Relaxed structures: Zr2Co2Li

A uniaxial stress strained Zr2Co2Li along [010]. Positive strain is tensile. Indices refer to the conventional cell of the ordered crystal (Immm). The atoms and the rest of the lattice relaxed, so that the only stress is the imposed one.

Zr2Co2Li (Immm), relaxed in optB86b-vdW (VASP):
{"group": "Immm", "cell": {"a": 4.022, "b": 5.253, "c": 7.291}, "sites": [["Co", "4g", 0, 0.2816, 0], ["Li", "2b", 0, 0.5, 0.5], ["Zr", "4i", 0, 0, 0.2892]]}

Zr2Co2Li (Immm), relaxed in MS2 (VASP):
{"group": "Immm", "cell": {"a": 3.977, "b": 5.255, "c": 7.309}, "sites": [["Co", "4g", 0, 0.2814, 0], ["Li", "2b", 0, 0.5, 0.5], ["Zr", "4i", 0, 0, 0.2896]]}

Zr2Co2Li (Immm), relaxed in LDA (SIESTA):
{"group": "Immm", "cell": {"a": 3.958, "b": 5.143, "c": 7.178}, "sites": [["Co", "4g", 0, 0.2787, 0], ["Li", "2b", 0, 0.5, 0.5], ["Zr", "4i", 0, 0, 0.2904]]}

Zr2Co2Li (Immm), -1% uniaxial strain along [010], relaxed in r2SCAN (VASP):
{"group": "Immm", "cell": {"a": 4.1, "b": 5.212, "c": 7.268}, "sites": [["Co", "4g", 0, 0.2851, 0], ["Li", "2b", 0, 0.5, 0.5], ["Zr", "4i", 0, 0, 0.287]]}

Zr2Co2Li (Immm), -1% uniaxial strain along [010], relaxed in PBEsol (GPAW):
{"group": "Immm", "cell": {"a": 4.048, "b": 5.157, "c": 7.254}, "sites": [["Co", "4g", 0, 0.2804, 0], ["Li", "2b", 0, 0.5, 0.5], ["Zr", "4i", 0, 0, 0.2896]]}

Zr2Co2Li (Immm), -1% uniaxial strain along [010], relaxed in MS2 (VASP):
{"group": "Immm", "cell": {"a": 3.999, "b": 5.202, "c": 7.319}, "sites": [["Co", "4g", 0, 0.2806, 0], ["Li", "2b", 0, 0.5, 0.5], ["Zr", "4i", 0, 0, 0.2895]]}

Zr2Co2Li (Immm), -2% uniaxial strain along [010], relaxed in r2SCAN (VASP):
{"group": "Immm", "cell": {"a": 4.121, "b": 5.16, "c": 7.285}, "sites": [["Co", "4g", 0, 0.2842, 0], ["Li", "2b", 0, 0.5, 0.5], ["Zr", "4i", 0, 0, 0.2871]]}

Zr2Co2Li (Immm), -2% uniaxial strain along [010], relaxed in PBEsol (GPAW):
{"group": "Immm", "cell": {"a": 4.067, "b": 5.105, "c": 7.268}, "sites": [["Co", "4g", 0, 0.2794, 0], ["Li", "2b", 0, 0.5, 0.5], ["Zr", "4i", 0, 0, 0.2897]]}

Zr2Co2Li (Immm), -2% uniaxial strain along [010], relaxed in MS2 (VASP):
{"group": "Immm", "cell": {"a": 4.023, "b": 5.15, "c": 7.329}, "sites": [["Co", "4g", 0, 0.2801, 0], ["Li", "2b", 0, 0.5, 0.5], ["Zr", "4i", 0, 0, 0.2894]]}

Zr2Co2Li (Immm), -3% uniaxial strain along [010], relaxed in r2SCAN (VASP):
{"group": "Immm", "cell": {"a": 4.14, "b": 5.107, "c": 7.304}, "sites": [["Co", "4g", 0, 0.2833, 0], ["Li", "2b", 0, 0.5, 0.5], ["Zr", "4i", 0, 0, 0.2872]]}

Zr2Co2Li (Immm), -3% uniaxial strain along [010], relaxed in PBEsol (GPAW):
{"group": "Immm", "cell": {"a": 4.086, "b": 5.052, "c": 7.285}, "sites": [["Co", "4g", 0, 0.2784, 0], ["Li", "2b", 0, 0.5, 0.5], ["Zr", "4i", 0, 0, 0.2899]]}

Zr2Co2Li (Immm), -3% uniaxial strain along [010], relaxed in optB86b-vdW (VASP):
{"group": "Immm", "cell": {"a": 4.078, "b": 5.095, "c": 7.338}, "sites": [["Co", "4g", 0, 0.2789, 0], ["Li", "2b", 0, 0.5, 0.5], ["Zr", "4i", 0, 0, 0.2896]]}

Zr2Co2Li (Immm), -3% uniaxial strain along [010], relaxed in MS2 (VASP):
{"group": "Immm", "cell": {"a": 4.046, "b": 5.097, "c": 7.342}, "sites": [["Co", "4g", 0, 0.2794, 0], ["Li", "2b", 0, 0.5, 0.5], ["Zr", "4i", 0, 0, 0.2894]]}

Zr2Co2Li (Immm), -3% uniaxial strain along [010], relaxed in LDA (SIESTA):
{"group": "Immm", "cell": {"a": 4.016, "b": 4.988, "c": 7.221}, "sites": [["Co", "4g", 0, 0.276, 0], ["Li", "2b", 0, 0.5, 0.5], ["Zr", "4i", 0, 0, 0.291]]}

Zr2Co2Li (Immm), -3% uniaxial strain along [010], other dimensions held, relaxed in r2SCAN (VASP):
{"group": "Immm", "cell": {"a": 4.078, "b": 5.107, "c": 7.257}, "sites": [["Co", "4g", 0, 0.2815, 0], ["Li", "2b", 0, 0.5, 0.5], ["Zr", "4i", 0, 0, 0.2883]]}

Zr2Co2Li (Immm), -3% uniaxial strain along [010], other dimensions held, relaxed in PBEsol (GPAW):
{"group": "Immm", "cell": {"a": 4.03, "b": 5.052, "c": 7.239}, "sites": [["Co", "4g", 0, 0.2774, 0], ["Li", "2b", 0, 0.5, 0.5], ["Zr", "4i", 0, 0, 0.2907]]}

Zr2Co2Li (Immm), -3% uniaxial strain along [010], other dimensions held, relaxed in MS2 (VASP):
{"group": "Immm", "cell": {"a": 3.977, "b": 5.097, "c": 7.309}, "sites": [["Co", "4g", 0, 0.277, 0], ["Li", "2b", 0, 0.5, 0.5], ["Zr", "4i", 0, 0, 0.2908]]}
